Relaxed structures: Ba2WO5

A uniaxial stress strained Ba2WO5 along [100]. Positive strain is tensile. The atoms and the rest of the lattice relaxed, so that the only stress is the imposed one.

Ba2WO5 (Pnma), +1.2% uniaxial strain along [100], relaxed in r2SCAN:
{"group": "Pnma", "cell": {"a": 7.511, "b": 5.728, "c": 11.488}, "sites": [["Ba", "4c", 0.0206, 0.25, 0.7849], ["Ba", "4c", 0.1798, 0.75, 0.5844], ["O", "4a", 0, 0, 0], ["O", "4c", 0.0281, 0.75, 0.8044], ["O", "4c", 0.2268, 0.25, 0.5913], ["O", "8d", 0.1792, 0.0099, 0.3856], ["W", "4c", 0.1774, 0.75, 0.9341]]}

Ba2WO5 (Pnma), +1.2% uniaxial strain along [100], relaxed in PBEsol:
{"group": "Pnma", "cell": {"a": 7.45, "b": 5.683, "c": 11.391}, "sites": [["Ba", "4c", 0.0217, 0.25, 0.7852], ["Ba", "4c", 0.1805, 0.75, 0.5843], ["O", "4a", 0, 0, 0], ["O", "4c", 0.028, 0.75, 0.8029], ["O", "4c", 0.2268, 0.25, 0.593], ["O", "8d", 0.1764, 0.0075, 0.3857], ["W", "4c", 0.1785, 0.75, 0.9342]]}

Ba2WO5 (Pnma), +2.4% uniaxial strain along [100], relaxed in r2SCAN:
{"group": "Pnma", "cell": {"a": 7.6, "b": 5.722, "c": 11.437}, "sites": [["Ba", "4c", 0.0194, 0.25, 0.784], ["Ba", "4c", 0.184, 0.75, 0.5847], ["O", "4a", 0, 0, 0], ["O", "4c", 0.0294, 0.75, 0.8033], ["O", "4c", 0.2288, 0.25, 0.5917], ["O", "8d", 0.1819, 0.0095, 0.3853], ["W", "4c", 0.1768, 0.75, 0.9338]]}

Ba2WO5 (Pnma), +2.4% uniaxial strain along [100], relaxed in PBEsol:
{"group": "Pnma", "cell": {"a": 7.539, "b": 5.677, "c": 11.34}, "sites": [["Ba", "4c", 0.0202, 0.25, 0.7842], ["Ba", "4c", 0.1848, 0.75, 0.5845], ["O", "4a", 0, 0, 0], ["O", "4c", 0.029, 0.75, 0.8018], ["O", "4c", 0.2286, 0.25, 0.5934], ["O", "8d", 0.1793, 0.007, 0.3853], ["W", "4c", 0.1777, 0.75, 0.9338]]}

Ba2WO5 (Pnma), +3.6% uniaxial strain along [100], relaxed in r2SCAN:
{"group": "Pnma", "cell": {"a": 7.689, "b": 5.721, "c": 11.376}, "sites": [["Ba", "4c", 0.0183, 0.25, 0.7827], ["Ba", "4c", 0.1903, 0.75, 0.5852], ["O", "4a", 0, 0, 0], ["O", "4c", 0.0301, 0.75, 0.8021], ["O", "4c", 0.2309, 0.25, 0.592], ["O", "8d", 0.1851, 0.0089, 0.3845], ["W", "4c", 0.1761, 0.75, 0.9333]]}

Ba2WO5 (Pnma), +3.6% uniaxial strain along [100], relaxed in PBEsol:
{"group": "Pnma", "cell": {"a": 7.627, "b": 5.677, "c": 11.275}, "sites": [["Ba", "4c", 0.0192, 0.25, 0.7829], ["Ba", "4c", 0.192, 0.75, 0.5849], ["O", "4a", 0, 0, 0], ["O", "4c", 0.0298, 0.75, 0.8005], ["O", "4c", 0.2307, 0.25, 0.5936], ["O", "8d", 0.1827, 0.0063, 0.3844], ["W", "4c", 0.1771, 0.75, 0.9332]]}

Ba2WO5 (Pnma), +3.6% uniaxial strain along [100], other dimensions held, relaxed in r2SCAN:
{"group": "Pnma", "cell": {"a": 7.689, "b": 5.737, "c": 11.534}, "sites": [["Ba", "4c", 0.02, 0.25, 0.7844], ["Ba", "4c", 0.188, 0.75, 0.5848], ["O", "4a", 0, 0, 0], ["O", "4c", 0.0316, 0.75, 0.8042], ["O", "4c", 0.2321, 0.25, 0.5921], ["O", "8d", 0.1842, 0.0098, 0.3869], ["W", "4c", 0.1762, 0.75, 0.9346]]}

Ba2WO5 (Pnma), +3.6% uniaxial strain along [100], other dimensions held, relaxed in PBEsol:
{"group": "Pnma", "cell": {"a": 7.627, "b": 5.691, "c": 11.437}, "sites": [["Ba", "4c", 0.0211, 0.25, 0.7847], ["Ba", "4c", 0.1892, 0.75, 0.5846], ["O", "4a", 0, 0, 0], ["O", "4c", 0.0316, 0.75, 0.8027], ["O", "4c", 0.232, 0.25, 0.5938], ["O", "8d", 0.1816, 0.0072, 0.387], ["W", "4c", 0.1772, 0.75, 0.9346]]}
